Relaxed structures from a DFT study of Zr on C's site in SiC (F-43m)

They can include metastable forms and reference structures, such as a clean host or a free molecule. Learned potentials proposed many of the starting structures, and made any amorphous part.

A periodic cell (C35Si36Zr), relaxed in r2SCAN:
72
Lattice="0 -4.3567 8.7134 8.7134 0 4.3567 -4.3567 8.7134 0" pbc="T T T"
C -1.093 3.277 1.082
Si 0.071 2.108 2.105
Si -2.173 4.343 2.19
Si 2.169 4.365 2.198
Si -0.001 6.517 2.214
Si 2.44 -0.257 2.634
C -1.086 1.098 3.28
C 1.093 3.274 3.264
C -1.096 5.422 3.289
C 3.247 5.444 3.283
C 1.098 7.621 3.279
C 1.033 -1.173 3.373
C 3.358 1.153 3.36
Si 3.934 8.507 4.147
Si -0.026 0.022 4.373
Si 4.411 0.011 4.399
Si -2.17 2.195 4.357
Si 2.174 2.226 4.359
Si 6.521 2.215 4.365
Si -0.008 4.332 4.359
Si 4.338 4.367 4.367
Si -2.179 6.489 4.406
Si 2.135 6.486 4.371
C 3.267 -1.074 5.441
C 1.082 1.134 5.422
C 5.474 1.103 5.481
C -1.1 3.273 5.459
C 3.262 3.288 5.465
C -3.295 5.431 5.479
C 1.055 5.429 5.454
C 5.429 5.444 5.472
C 3.17 7.541 5.501
Si -0.026 -2.16 6.526
Si 4.361 -2.15 6.535
Si 2.175 0.06 6.485
Si -0.015 2.195 6.536
Si 4.36 2.199 6.543
Si -2.205 4.356 6.516
Si 2.161 4.366 6.547
Si 6.543 0.017 6.574
Si 4.338 6.52 6.559
C 1.035 -0.983 7.531
C 5.446 -1.073 7.632
C -1.106 1.113 7.629
C 3.262 1.111 7.618
C -3.31 3.236 7.613
C 1.066 3.271 7.629
C 5.441 3.278 7.635
C 3.246 5.444 7.643
C -1.085 5.479 7.594
Si 2.395 -1.752 8.489
Si 6.523 -2.158 8.715
Si -0.027 0.021 8.722
Si 4.397 0.061 8.712
Si -2.209 2.141 8.733
Si 2.159 2.179 8.713
Si 0.014 4.374 8.713
Si 4.337 4.354 8.718
Zr 1.658 -3.841 9.262
C 5.405 -3.247 9.787
C 7.597 -1.07 9.81
C 3.352 -0.977 9.842
C 1.083 1.086 9.811
C 5.453 1.135 9.804
C -1.066 3.236 9.838
C 3.239 3.268 9.791
Si 2.122 4.358 10.845
Si 4.366 -2.144 10.899
Si 6.517 0.025 10.898
Si 4.322 2.178 10.887
C 7.51 -3.219 11.895
C 5.436 -1.058 11.993

A periodic cell (C35Si36Zr, charge +2), relaxed in r2SCAN:
72
Lattice="0 -4.3567 8.7134 8.7134 0 4.3567 -4.3567 8.7134 0" pbc="T T T"
C -1.176 3.321 1.064
Zr 1.936 1.313 1.306
Si -0.226 2.233 2.214
Si -2.238 4.379 2.176
Si 0.031 6.491 2.201
Si 2.565 -0.541 2.715
C 1.085 3.238 3.213
C -1.167 1.072 3.305
C 3.307 1.09 3.292
C -1.115 5.428 3.274
C 3.243 5.433 3.255
C 1.098 7.612 3.27
C 1.006 -1.174 3.362
Si 6.511 2.181 4.346
Si -0.023 4.329 4.348
Si -0.05 0.009 4.373
Si 4.408 -0.014 4.39
Si 2.161 2.2 4.358
Si 4.33 4.364 4.351
Si -2.218 6.446 4.442
Si 2.18 6.523 4.357
C 1.052 1.13 5.4
C -1.112 3.266 5.44
C 3.25 3.268 5.434
C 1.078 5.417 5.422
C 5.405 5.462 5.447
C 3.243 -1.096 5.455
C 5.443 1.095 5.46
C -3.308 5.405 5.493
C 3.239 7.608 5.453
Si -0.05 -2.186 6.531
Si 6.526 -0.011 6.53
Si 2.145 0.092 6.463
Si -0.037 2.191 6.533
Si 4.348 2.196 6.526
Si -2.224 4.31 6.547
Si 2.16 4.346 6.536
Si 0.04 6.525 6.503
Si 4.311 6.52 6.531
C 1.006 -1 7.54
C 5.446 -1.103 7.611
C -1.121 1.102 7.619
C 3.247 1.113 7.605
C -3.3 3.216 7.595
C 1.058 3.262 7.62
C 5.418 3.275 7.626
C -1.109 5.409 7.634
C 3.243 5.43 7.625
Si 2.569 -1.668 8.139
Si 6.533 -2.182 8.704
Si -0.052 0.026 8.709
Si 4.396 0.046 8.673
Si -2.233 2.17 8.7
Si 2.159 2.19 8.705
Si 6.491 2.191 8.728
Si 4.323 4.341 8.718
Si 0.019 4.356 8.728
C 5.455 -3.276 9.797
C 3.299 -1.064 9.769
C 7.59 -1.088 9.804
C 1.072 1.079 9.783
C 5.421 1.093 9.802
C -1.111 3.27 9.8
C 3.241 3.254 9.801
Si 4.434 -2.172 10.878
Si 2.161 0.022 10.875
Si 6.512 0.011 10.887
Si 4.329 2.164 10.879
Si 2.184 4.348 10.896
C 7.591 -3.259 11.977
C 5.423 -1.074 11.982
Si 4.352 4.348 13.06

A periodic cell (C35Si36Zr, charge +2, atomic moments summing to 1.3 μB), relaxed in r2SCAN:
72
Lattice="0 -4.3567 8.7134 8.7134 0 4.3567 -4.3567 8.7134 0" pbc="T T T"
C -1.203 3.341 1.045
Zr 1.774 1.559 1.586
Si -2.254 4.404 2.176
Si 0.049 6.483 2.182
Si -0.395 2.31 2.294
Si 2.531 -0.514 2.565
C 1.066 3.231 3.206
C 1.022 -1.163 3.341
C -1.195 1.058 3.331
C 3.312 1.07 3.289
C -1.105 5.433 3.263
C 3.255 5.438 3.257
C 1.106 7.604 3.262
Si 6.493 2.179 4.332
Si 4.335 4.36 4.344
Si 2.188 6.525 4.349
Si -0.033 0.002 4.373
Si 4.395 -0.034 4.377
Si 8.679 0.042 4.386
Si 2.167 2.179 4.387
Si -0.025 4.34 4.351
Si -2.197 6.475 4.422
C 1.066 1.107 5.413
C 5.439 1.089 5.449
C -1.107 3.257 5.439
C 3.26 3.266 5.428
C 1.104 5.417 5.402
C 5.402 5.47 5.437
C 3.26 -1.103 5.456
C -3.29 5.416 5.478
C 3.24 7.619 5.459
Si -0.043 -2.184 6.519
Si 6.508 -0.018 6.531
Si 2.17 0.055 6.486
Si -0.023 2.182 6.531
Si 4.353 2.187 6.525
Si -2.201 4.325 6.541
Si 2.17 4.344 6.526
Si 0.049 6.514 6.492
Si 4.313 6.526 6.529
C 1.02 -1.018 7.537
C 5.444 -1.106 7.612
C -1.114 1.092 7.608
C 3.261 1.105 7.605
C -3.286 3.272 7.641
C 1.082 3.252 7.608
C 5.421 3.276 7.625
C -1.031 5.389 7.557
C 3.247 5.431 7.618
Si 2.489 -1.843 8.218
Si 6.532 -2.185 8.697
Si -0.034 0.019 8.696
Si 4.376 0.023 8.673
Si -2.209 2.171 8.698
Si 2.177 2.183 8.697
Si 0.027 4.339 8.703
Si 4.331 4.351 8.717
Si 6.469 2.188 8.753
C 5.455 -3.286 9.787
C 3.299 -1.082 9.768
C 7.593 -1.091 9.794
C 1.093 1.064 9.774
C 5.404 1.091 9.82
C -1.035 3.199 9.764
C 3.253 3.259 9.8
Si 4.437 -2.187 10.869
Si 2.175 0.039 10.863
Si 6.514 0.005 10.881
Si 4.336 2.187 10.898
Si 2.185 4.345 10.89
C 7.591 -3.248 11.972
C 5.418 -1.079 11.97

A periodic cell (C35Si36Zr, charge +4), relaxed in r2SCAN:
72
Lattice="0 -4.3567 8.7134 8.7134 0 4.3567 -4.3567 8.7134 0" pbc="T T T"
C -1.146 3.294 1.058
Si -0.192 2.205 2.187
Si -2.232 4.364 2.182
Si 0.05 6.479 2.2
Si 2.588 -0.569 2.767
C 1.08 3.221 3.193
C -1.147 1.079 3.286
C 3.278 1.092 3.253
C -1.115 5.427 3.27
C 3.241 5.437 3.263
C 1.1 7.614 3.269
C 1.006 -1.17 3.354
Si 8.504 -0.024 4.332
Si 2.15 2.197 4.344
Si -0.034 4.329 4.348
Si -0.048 0.014 4.374
Si 4.419 -0.008 4.39
Si 6.483 2.201 4.351
Si 4.324 4.364 4.358
Si -2.221 6.432 4.446
Si 2.159 6.506 4.353
C 3.242 -1.091 5.44
C 1.046 1.136 5.395
C 3.246 3.26 5.427
C 1.082 5.412 5.42
C 5.433 1.103 5.458
C -1.122 3.278 5.459
C -3.316 5.41 5.495
C 5.411 5.453 5.453
C 3.212 7.607 5.481
Si 2.14 0.103 6.447
Si -0.053 -2.17 6.517
Si 6.498 0.003 6.548
Si -0.036 2.192 6.532
Si 4.34 2.196 6.528
Si -2.218 4.346 6.547
Si 2.172 4.343 6.526
Si 0.049 6.536 6.5
Si 4.318 6.508 6.541
C 1.002 -0.992 7.525
C 5.437 -1.09 7.626
C -1.126 1.119 7.628
C 3.248 1.097 7.612
C 1.079 3.25 7.609
C 5.415 3.274 7.628
C -1.082 5.438 7.632
C 3.238 5.434 7.627
C -3.293 3.327 7.711
Si 2.552 -1.632 8.148
Si 6.537 -2.169 8.705
Si -0.046 0.031 8.707
Si 4.397 0.055 8.697
Si -2.22 2.166 8.739
Si 2.167 2.176 8.712
Si 6.492 2.205 8.729
Si 0.087 4.341 8.704
Si 4.32 4.345 8.716
Zr 2.125 -3.297 9.808
C 5.453 -3.265 9.797
C 3.268 -1.102 9.781
C 7.584 -1.073 9.806
C 1.08 1.072 9.783
C 5.423 1.119 9.829
C -1.072 3.268 9.823
C 3.242 3.265 9.808
Si 4.44 -2.16 10.889
Si 2.154 0.007 10.873
Si 6.511 0.023 10.898
Si 4.31 2.188 10.902
Si 2.166 4.35 10.883
C 7.562 -3.23 11.972
C 5.416 -1.062 11.986

A periodic cell (C35Si36Zr, charge -2), relaxed in r2SCAN:
72
Lattice="0 -4.3567 8.7134 8.7134 0 4.3567 -4.3567 8.7134 0" pbc="T T T"
Si 0.088 0.071 0.069
C -1.093 3.302 1.034
Zr 1.269 1.752 1.747
Si 2.295 -0.317 2.205
Si -2.203 4.393 2.206
Si 0.054 6.49 2.177
Si -0.594 2.759 2.757
C 3.242 1.067 3.243
C 1.087 -1.2 3.331
C -1.097 1.036 3.294
C -1.085 5.488 3.277
C 3.291 5.457 3.261
C 1.107 7.621 3.26
C 1.129 3.396 3.379
Si 0.026 -0.014 4.338
Si 4.348 -0.001 4.333
Si 6.555 2.164 4.336
Si 4.362 4.348 4.341
Si 2.176 2.182 4.378
Si -0.033 4.414 4.424
Si -2.167 6.499 4.404
Si 2.216 6.549 4.352
C 3.287 -1.091 5.438
C 1.09 1.095 5.425
C 5.456 1.09 5.433
C 3.283 3.264 5.437
C 5.431 5.448 5.432
C 1.142 5.475 5.439
C 3.273 7.616 5.442
C -1.091 3.248 5.489
C -3.264 5.399 5.465
Si -0.009 -2.194 6.512
Si 2.197 0.025 6.485
Si 6.557 -0.004 6.519
Si -0.001 2.16 6.537
Si 4.355 2.175 6.527
Si -2.171 4.318 6.547
Si 2.194 4.354 6.524
Si 0.059 6.548 6.488
Si 4.338 6.523 6.533
C 1.098 -1.048 7.507
C -0.981 5.4 7.485
C 5.447 -1.077 7.619
C -1.075 1.046 7.599
C 3.273 1.084 7.603
C 1.115 3.248 7.603
C -3.253 3.255 7.638
C 5.394 3.266 7.623
C 3.258 5.438 7.626
Si 2.316 -2.15 8.411
Si 6.53 -2.177 8.697
Si 0.044 -0.022 8.689
Si 4.337 -0.012 8.703
Si -2.16 2.136 8.683
Si 2.2 2.175 8.698
Si 6.506 2.193 8.742
Si 0.009 4.332 8.683
Si 4.337 4.35 8.716
C -0.989 3.131 9.746
C 5.437 -3.293 9.775
C 3.254 -1.11 9.786
C 7.624 -1.105 9.782
C 1.129 1.069 9.78
C 5.42 1.07 9.814
C 3.27 3.256 9.809
Si 4.344 -2.215 10.855
Si 2.201 0.034 10.886
Si 6.537 -0.025 10.876
Si 4.373 2.19 10.905
Si 2.188 4.354 10.887
C 7.626 -3.278 11.956
C 5.435 -1.115 11.965

A periodic cell (C35Si36Zr, charge -1, atomic moments summing to 0.5 μB), relaxed in r2SCAN:
72
Lattice="0 -4.3567 8.7134 8.7134 0 4.3567 -4.3567 8.7134 0" pbc="T T T"
Si 0.076 0.057 0.059
C -1.102 3.306 1.033
Zr 1.334 1.741 1.731
Si -2.203 4.393 2.203
Si 0.057 6.49 2.178
Si 2.314 -0.358 2.269
Si -0.576 2.727 2.721
C 3.25 1.062 3.245
C 1.071 -1.204 3.349
C -1.105 1.039 3.298
C 3.29 5.449 3.261
C -1.088 5.488 3.277
C 1.111 7.614 3.259
C 1.115 3.376 3.353
Si 0.012 -0.018 4.35
Si 4.36 -0.012 4.335
Si 6.549 2.163 4.336
Si 4.364 4.35 4.344
Si 2.179 2.185 4.38
Si -0.035 4.399 4.408
Si -2.17 6.495 4.414
Si 2.211 6.541 4.352
C 3.287 -1.091 5.441
C 1.087 1.102 5.414
C 5.455 1.088 5.435
C 3.283 3.265 5.434
C 5.432 5.449 5.441
C 1.131 5.462 5.433
C 3.27 7.611 5.445
C -1.093 3.253 5.487
C -3.265 5.402 5.474
Si -0.015 -2.191 6.516
Si 2.197 0.037 6.477
Si 6.553 -0.009 6.518
Si -0.002 2.167 6.537
Si 4.36 2.178 6.526
Si 2.188 4.352 6.525
Si 0.062 6.546 6.492
Si 4.333 6.521 6.537
Si -2.175 4.321 6.553
C 1.082 -1.023 7.499
C -0.986 5.403 7.503
C 5.45 -1.082 7.619
C -1.085 1.056 7.599
C 3.275 1.087 7.602
C 1.109 3.248 7.607
C -3.253 3.25 7.635
C 5.402 3.268 7.624
C 3.256 5.432 7.626
Si 2.332 -2.079 8.37
Si 6.532 -2.18 8.698
Si 0.028 -0.008 8.682
Si 4.349 -0.007 8.695
Si -2.168 2.143 8.688
Si 2.2 2.175 8.697
Si 6.509 2.192 8.743
Si 0.012 4.333 8.688
Si 4.339 4.349 8.72
C 5.442 -3.291 9.78
C 3.263 -1.105 9.779
C 7.616 -1.103 9.786
C 1.124 1.064 9.777
C 5.424 1.077 9.811
C -0.991 3.141 9.751
C 3.269 3.253 9.807
Si 4.359 -2.21 10.86
Si 2.201 0.04 10.882
Si 6.532 -0.02 10.876
Si 4.369 2.187 10.904
Si 2.192 4.351 10.889
C 7.624 -3.274 11.961
C 5.434 -1.109 11.966

A periodic cell (C35Si36Zr, charge +1, atomic moments summing to 0.6 μB), relaxed in r2SCAN:
72
Lattice="0 -4.3567 8.7134 8.7134 0 4.3567 -4.3567 8.7134 0" pbc="T T T"
C -1.106 3.291 1.068
Si 0.03 2.152 2.098
Si -2.182 4.347 2.183
Si 2.176 4.367 2.195
Si 0.042 6.473 2.213
Si 2.649 -0.463 2.738
C 1.044 -1.137 3.315
C -1.098 1.111 3.271
C 3.322 1.141 3.304
C 1.085 3.28 3.256
C -1.096 5.413 3.286
C 3.247 5.455 3.283
C 1.107 7.619 3.278
Si 3.949 8.579 4.181
Si 2.162 2.22 4.342
Si -0.023 0.037 4.353
Si 4.422 0.01 4.409
Si -2.18 2.204 4.356
Si 6.506 2.227 4.352
Si -0.012 4.333 4.364
Si 4.335 4.368 4.358
Si -2.181 6.477 4.412
Si 2.132 6.489 4.375
C 1.076 1.136 5.409
C 3.256 3.283 5.445
C 3.262 -1.076 5.453
C 5.465 1.118 5.472
C -1.11 3.281 5.465
C -3.303 5.436 5.477
C 1.046 5.433 5.464
C 5.426 5.444 5.462
C 3.169 7.561 5.489
Si -0.033 -2.147 6.517
Si 2.169 0.075 6.48
Si -0.017 2.197 6.529
Si 4.351 2.209 6.537
Si -2.211 4.363 6.532
Si 2.165 4.363 6.538
Si 4.333 6.52 6.538
Si 4.351 -2.16 6.553
Si 6.527 0.022 6.57
C 1.033 -0.97 7.524
C 5.432 -1.069 7.633
C -1.107 1.114 7.616
C 3.262 1.115 7.61
C 1.073 3.269 7.62
C 5.436 3.284 7.63
C -1.121 5.47 7.645
C 3.247 5.45 7.632
C -3.312 3.274 7.659
Si 2.311 -1.78 8.535
Si 6.524 -2.155 8.705
Si -0.031 0.03 8.71
Si 4.394 0.075 8.708
Si -2.203 2.127 8.727
Si 2.168 2.181 8.71
Si 0.03 4.363 8.709
Si 4.334 4.358 8.711
Zr 1.704 -3.907 9.46
C 5.413 -3.248 9.777
C 7.601 -1.061 9.791
C 3.339 -0.98 9.82
C 1.1 1.072 9.797
C 5.448 1.145 9.81
C -1.017 3.187 9.824
C 3.244 3.274 9.797
Si 2.121 4.361 10.839
Si 4.366 -2.143 10.875
Si 6.516 0.028 10.885
Si 4.325 2.188 10.898
C 7.501 -3.208 11.891
C 5.425 -1.056 11.975

A periodic cell (C35Si36Zr, charge +3, atomic moments summing to 0.6 μB), relaxed in r2SCAN:
72
Lattice="0 -4.3567 8.7134 8.7134 0 4.3567 -4.3567 8.7134 0" pbc="T T T"
C -1.148 3.295 1.065
Si -0.164 2.205 2.192
Si -2.228 4.363 2.178
Si 0.036 6.489 2.202
Si 2.565 -0.552 2.743
C 1.076 3.246 3.219
C -1.144 1.075 3.286
C 3.288 1.094 3.272
C -1.117 5.428 3.273
C 3.242 5.431 3.258
C 1.097 7.614 3.271
C 1.001 -1.178 3.361
Si 4.254 8.689 4.331
Si -0.049 0.01 4.372
Si 4.41 -0.009 4.39
Si 2.148 2.204 4.35
Si 6.502 2.188 4.352
Si -0.029 4.336 4.356
Si 4.326 4.361 4.357
Si -2.223 6.435 4.444
Si 2.17 6.514 4.355
C 3.239 -1.094 5.447
C 1.047 1.133 5.398
C -1.119 3.271 5.448
C 3.245 3.263 5.434
C 1.079 5.421 5.427
C 5.412 5.451 5.45
C 5.438 1.097 5.458
C -3.315 5.404 5.493
C 3.232 7.608 5.464
Si -0.051 -2.18 6.522
Si 6.515 -0.003 6.537
Si 2.138 0.099 6.452
Si -0.04 2.191 6.532
Si 4.344 2.194 6.526
Si -2.226 4.323 6.545
Si 2.163 4.345 6.533
Si 0.043 6.533 6.504
Si 4.316 6.508 6.534
C 1 -0.997 7.532
C 5.442 -1.094 7.619
C -1.125 1.107 7.624
C 3.244 1.105 7.609
C -3.305 3.254 7.634
C 1.063 3.256 7.615
C 5.418 3.27 7.625
C -1.104 5.425 7.635
C 3.24 5.431 7.625
Si 2.563 -1.638 8.137
Si 6.533 -2.178 8.704
Si -0.049 0.027 8.71
Si 4.397 0.052 8.686
Si -2.232 2.167 8.715
Si 2.158 2.183 8.71
Si 6.498 2.193 8.72
Si 0.049 4.348 8.715
Si 4.321 4.339 8.714
C 5.451 -3.271 9.799
C 3.281 -1.084 9.777
C 7.586 -1.083 9.804
C 1.072 1.077 9.784
C 5.425 1.104 9.809
C -1.103 3.274 9.81
C 3.24 3.257 9.802
Zr 2.034 -3.193 9.877
Si 4.438 -2.163 10.888
Si 2.151 0.013 10.878
Si 6.512 0.015 10.89
Si 4.319 2.17 10.885
Si 2.174 4.347 10.888
C 7.579 -3.249 11.974
C 5.423 -1.068 11.987

A periodic cell (C35Si36Zr, charge +3, atomic moments summing to 0.6 μB), relaxed in r2SCAN:
72
Lattice="0 -4.3567 8.7134 8.7134 0 4.3567 -4.3567 8.7134 0" pbc="T T T"
C -1.139 3.292 1.068
Si -0.132 2.209 2.196
Si -2.222 4.361 2.18
Si 2.147 4.369 2.173
Si 0.037 6.486 2.201
Si 2.568 -0.552 2.754
C 1.071 3.267 3.241
C -1.138 1.082 3.284
C 3.273 1.1 3.265
C -1.117 5.431 3.277
C 3.245 5.436 3.259
C 1.096 7.616 3.27
C 1.001 -1.176 3.362
Si 4.234 8.689 4.332
Si -0.05 0.014 4.371
Si 4.409 -0.005 4.388
Si 2.143 2.212 4.351
Si 6.504 2.193 4.353
Si -0.027 4.345 4.363
Si 4.328 4.363 4.356
Si -2.222 6.437 4.445
Si 2.168 6.514 4.356
C 3.239 -1.089 5.445
C 1.045 1.136 5.398
C 3.247 3.266 5.435
C 1.079 5.429 5.433
C 5.437 1.101 5.456
C -1.119 3.276 5.454
C -3.315 5.408 5.495
C 5.413 5.45 5.454
C 3.226 7.606 5.467
Si -0.054 -2.177 6.521
Si 6.517 0.004 6.54
Si 2.138 0.103 6.45
Si -0.039 2.192 6.533
Si 4.344 2.196 6.527
Si -2.224 4.328 6.544
Si 2.165 4.348 6.532
Si 0.043 6.537 6.504
Si 4.316 6.51 6.537
C 1 -0.993 7.527
C 5.441 -1.089 7.621
C -1.124 1.11 7.625
C 3.245 1.103 7.61
C -3.299 3.265 7.646
C 1.069 3.255 7.614
C 5.419 3.272 7.626
C -1.095 5.433 7.63
C 3.24 5.432 7.628
Si 2.554 -1.633 8.147
Si 6.532 -2.173 8.704
Si -0.049 0.027 8.711
Si 4.395 0.051 8.689
Si -2.229 2.162 8.721
Si 2.16 2.179 8.712
Si 6.501 2.197 8.721
Si 0.061 4.345 8.712
Si 4.322 4.34 8.716
Zr 2.046 -3.261 9.825
C 5.448 -3.268 9.798
C 3.268 -1.091 9.785
C 7.585 -1.08 9.804
C 1.074 1.076 9.786
C 5.425 1.106 9.812
C -1.092 3.267 9.817
C 3.241 3.258 9.803
Si 4.426 -2.164 10.889
Si 6.51 0.016 10.893
Si 4.323 2.175 10.889
Si 2.171 4.348 10.887
C 7.575 -3.246 11.972
C 5.421 -1.07 11.986

A periodic cell (C71Si72Zr), relaxed in r2SCAN:
144
Lattice="-8.7134 -6.535 6.535 -8.7134 -6.535 -6.535 8.7134 -6.535 6.535" pbc="T T T"
Si -6.284 -6.786 -3.923
C -7.663 -7.727 -3.163
C -5.342 -5.407 -3.164
Si -13.057 -10.861 -2.195
Si -10.882 -8.704 -2.179
Si -6.533 -8.778 -2.119
Si -4.297 -6.545 -2.12
C -5.444 -11.977 -1.078
C -14.129 -11.946 -1.118
C -11.962 -9.789 -1.094
C -7.631 -9.838 -1.051
C -3.275 -9.796 -1.091
C -9.803 -7.621 -1.077
C -5.444 -7.633 -1.073
C -3.239 -5.448 -1.051
Si -13.023 -13.064 0.006
Si -4.356 -13.066 0
Si -10.886 -10.886 -0.006
Si -6.536 -10.902 0.02
Si -2.187 -10.872 -0.002
Si -8.719 -8.72 0.008
Si -4.353 -8.716 0.012
Si -0.015 -8.702 0
Si -6.542 -6.546 0.006
Si -2.165 -6.536 0.021
Si -4.372 -4.376 0.005
Si -0.008 -4.368 -0.002
Si -2.235 -2.241 -0.006
Zr -15.748 -12.569 0.519
C -5.442 -14.147 1.09
C -11.97 -11.976 1.096
C -7.628 -11.982 1.088
C -3.26 -11.98 1.088
C -9.809 -9.806 1.09
C -5.444 -9.803 1.099
C -1.08 -9.809 1.076
C -7.63 -7.632 1.093
C -3.264 -7.627 1.098
C 1.094 -7.629 1.089
C -5.459 -5.459 1.091
C -1.079 -5.449 1.102
C -3.303 -3.301 1.093
C 1.081 -3.279 1.096
C -1.193 -1.191 1.129
Si 0.095 -10.982 2.087
Si -13.053 -15.266 2.208
Si -10.884 -13.077 2.184
Si -2.189 -13.071 2.197
Si -6.534 -13.05 2.166
Si -13.043 -10.882 2.19
Si -8.721 -10.897 2.174
Si -4.349 -10.889 2.182
Si -10.891 -8.709 2.171
Si -6.544 -8.721 2.183
Si -2.16 -8.728 2.173
Si 2.184 -8.7 2.2
Si -4.354 -6.534 2.179
Si 0.006 -6.538 2.185
Si -2.18 -4.362 2.178
Si 2.18 -4.365 2.187
Si -0.011 -2.204 2.189
C -7.63 -14.121 3.232
C -11.962 -14.162 3.281
C -3.276 -14.159 3.275
C -9.806 -11.983 3.264
C -5.443 -11.973 3.266
C -1.08 -11.995 3.261
C -11.971 -9.794 3.276
C -7.635 -9.812 3.264
C -3.26 -9.802 3.267
C 1.107 -9.808 3.264
C -9.813 -7.622 3.251
C -5.447 -7.627 3.271
C -1.082 -7.63 3.265
C 3.269 -7.608 3.275
C -3.266 -5.444 3.264
C 1.09 -5.447 3.274
C -1.095 -3.278 3.276
C 3.267 -3.286 3.28
Si -6.532 -15.188 4.293
Si -2.161 -10.898 4.342
Si -8.744 -8.729 4.342
Si 0.014 -8.723 4.344
Si -6.547 -6.523 4.312
Si -2.175 -6.536 4.348
Si -10.883 -15.248 4.364
Si -8.717 -13.063 4.352
Si -4.353 -13.057 4.356
Si -0.014 -13.071 4.367
Si -10.892 -10.903 4.358
Si -6.543 -10.895 4.353
Si 2.183 -10.876 4.369
Si -4.356 -8.715 4.354
Si 4.347 -8.714 4.355
Si 2.182 -6.527 4.366
Si -0.002 -4.365 4.365
Si 4.356 -4.363 4.36
C -7.662 -16.232 5.343
C -9.804 -14.149 5.448
C -5.442 -14.145 5.439
C -7.627 -11.982 5.444
C -3.262 -11.972 5.443
C 1.095 -11.985 5.443
C -9.814 -9.822 5.446
C -5.445 -9.802 5.441
C -1.082 -9.803 5.437
C -7.661 -7.652 5.415
C -3.268 -7.629 5.439
C 1.091 -7.62 5.445
C 5.433 -7.629 5.441
C -1.095 -5.452 5.445
C 3.268 -9.796 5.46
Si -6.3 -16.99 6.302
Si 8.28 -6.763 6.303
Si -4.294 -15.189 6.526
Si -6.539 -13.068 6.532
Si -2.164 -13.048 6.536
Si -4.353 -10.893 6.537
Si 0.008 -10.883 6.53
Si -6.545 -8.759 6.542
Si -2.174 -8.721 6.531
Si 2.182 -8.699 6.537
Si -0.001 -6.536 6.531
C -3.239 -14.119 7.625
C -5.458 -11.978 7.614
C -1.074 -11.968 7.621
C -3.262 -9.807 7.624
C 1.093 -9.792 7.618
C -1.093 -7.623 7.615
C -5.341 -16.231 7.666
C -5.409 -7.662 7.653
Si -4.371 -13.061 8.698
Si -0.007 -13.071 8.704
Si -2.177 -10.891 8.706
Si 2.181 -10.88 8.7
Si -0.001 -8.703 8.701
Si 4.357 -8.707 8.705
C -3.299 -11.973 9.77
C 1.083 -11.969 9.789
C -1.093 -9.791 9.789
C 3.267 -9.787 9.782
Si -2.236 -13.074 10.83
Si -0.01 -10.877 10.863
C -1.193 -11.939 11.875
